Relaxed structures: HfZr2N3

The amount of Nb in HfZr2N3 was varied, by putting it in place of one Zr atom (site 2 of 3) in cells of 36 and 12 atoms. In each cell the atoms and the lattice relaxed.

Nb substituting for Zr (site 2 of 3) in HfZr2N3 (P-3m1), 8.33% Nb, relaxed in r2SCAN (VASP):
{"group": "P-31m", "cell": {"a": 5.57, "c": 15.829}, "sites": [["Hf", "6k", 0, 0.3296, 0.3357], ["N", "2e", 0, 0, 0.2564], ["N", "4h", "1/3", "2/3", 0.2561], ["N", "6k", 0, 0.3345, 0.0836], ["N", "6k", 0, 0.3374, 0.5868], ["Nb", "1b", 0, 0, 0.5], ["Zr", "1a", 0, 0, 0], ["Zr", "2c", "1/3", "2/3", 0], ["Zr", "2d", "1/3", "2/3", 0.5], ["Zr", "6k", 0, 0.3301, 0.8324]]}

Nb substituting for Zr (site 2 of 3) in HfZr2N3 (P-3m1), 8.33% Nb, relaxed in PBEsol (VASP):
{"group": "P-31m", "cell": {"a": 5.536, "c": 15.708}, "sites": [["Hf", "6k", 0, 0.3306, 0.6643], ["N", "2e", 0, 0, 0.2556], ["N", "4h", "1/3", "2/3", 0.2552], ["N", "6k", 0, 0.3342, 0.9161], ["N", "6k", 0, 0.335, 0.4145], ["Nb", "1b", 0, 0, 0.5], ["Zr", "1a", 0, 0, 0], ["Zr", "2c", "1/3", "2/3", 0], ["Zr", "2d", "1/3", "2/3", 0.5], ["Zr", "6k", 0, 0.331, 0.1678]]}

Nb substituting for Zr (site 2 of 3) in HfZr2N3 (P-3m1), 25% Nb, relaxed in r2SCAN (VASP):
12
Lattice="1.6014 0 2.7737 1.6014 0 -2.7737 0 15.7509 0" pbc="T T T"
Zr 1.601 2.668 -0.925
N 1.601 6.56 -0.925
Hf 1.601 10.408 -0.925
N 1.601 14.423 -0.925
Zr 0 0 0
N 0 4.081 0
Nb 0 7.875 0
N 0 11.67 0
N 1.601 1.328 0.925
Hf 1.601 5.343 0.925
N 1.601 9.191 0.925
Zr 1.601 13.083 0.925

Nb substituting for Zr (site 2 of 3) in HfZr2N3 (P-3m1), 25% Nb, relaxed in PBEsol (VASP):
12
Lattice="1.5914 0 2.7565 1.5914 0 -2.7565 0 15.6278 0" pbc="T T T"
Zr 1.591 2.649 -0.919
N 1.591 6.533 -0.919
Hf 1.591 10.33 -0.919
N 1.591 14.307 -0.919
Zr 0 0 0
N 0 4.037 0
Nb 0 7.814 0
N 0 11.591 0
N 1.591 1.321 0.919
Hf 1.591 5.298 0.919
N 1.591 9.095 0.919
Zr 1.591 12.979 0.919
